Relaxed structures: Ga3NAs2

Films of Ga3NAs2 with (100) faces were cut to different thicknesses. Each has the bulk's composition, and bare surfaces. Indices refer to the conventional cell of the ordered crystal (Imm2). The in-plane lattice was held at the bulk's, and all atoms relaxed.

Ga3NAs2 (Imm2), relaxed in PBE (Quantum ESPRESSO):
{"group": "Imm2", "cell": {"a": 3.786, "b": 11.413, "c": 5.298}, "sites": [["As", "4d", 0, 0.3357, 0.2465], ["Ga", "2b", 0, 0.5, 0.9422], ["Ga", "4d", 0, 0.1413, 0.0326], ["N", "2a", 0, 0, 0.2496]]}

The (100) surface of Ga3NAs2 (Imm2), 3.8 Å film, relaxed in PBE (Quantum ESPRESSO):
12
Lattice="5.2982 0 0 0 11.4131 0 0 0 14.8933" pbc="T T F"
As 1.521 2.078 5.982
As 1.521 9.335 5.982
Ga 2.565 0 6.817
N 1.57 5.707 7.196
Ga 2.372 3.984 7.328
Ga 2.372 7.429 7.328
Ga 5.021 1.723 7.565
Ga 5.021 9.691 7.565
N 4.219 0 7.698
Ga 5.214 5.707 8.077
As 4.17 3.629 8.911
As 4.17 7.785 8.911

The (100) surface of Ga3NAs2 (Imm2), 5.7 Å film, relaxed in PBE (Quantum ESPRESSO):
18
Lattice="5.2982 0 0 0 11.4131 0 0 0 16.7866" pbc="T T F"
As 1.311 1.837 6.143
As 1.311 9.576 6.143
N 1.437 5.707 6.714
Ga 2.275 4.016 6.766
Ga 2.275 7.397 6.766
Ga 2.794 0 6.902
N 4.146 0 8.393
Ga 0.092 1.632 8.393
As 4.132 3.778 8.393
Ga 0.365 5.707 8.393
As 4.132 7.635 8.393
Ga 0.092 9.782 8.393
Ga 2.794 0 9.885
Ga 2.275 4.016 10.021
Ga 2.275 7.397 10.021
N 1.437 5.707 10.073
As 1.311 1.837 10.644
As 1.311 9.576 10.644

The (100) surface of Ga3NAs2 (Imm2), 7.6 Å film, relaxed in PBE (Quantum ESPRESSO):
24
Lattice="5.2982 0 0 0 11.4131 0 0 0 18.68" pbc="T T F"
As 1.305 1.869 6.1
As 1.305 9.544 6.1
Ga 2.257 4.011 6.874
N 1.434 5.707 6.877
Ga 2.257 7.402 6.874
Ga 2.673 0 6.997
Ga 5.264 1.643 8.227
Ga 5.264 9.77 8.227
N 4.089 0 8.368
As 4.101 3.821 8.439
As 4.101 7.592 8.439
Ga 0.388 5.707 8.504
Ga 3.037 0 10.176
As 1.452 1.886 10.241
As 1.452 9.527 10.241
N 1.44 5.707 10.312
Ga 2.615 4.064 10.453
Ga 2.615 7.349 10.453
Ga 0.024 5.707 11.683
N 4.083 0 11.803
Ga 4.907 1.696 11.806
Ga 4.907 9.718 11.806
As 3.954 3.837 12.58
As 3.954 7.576 12.58
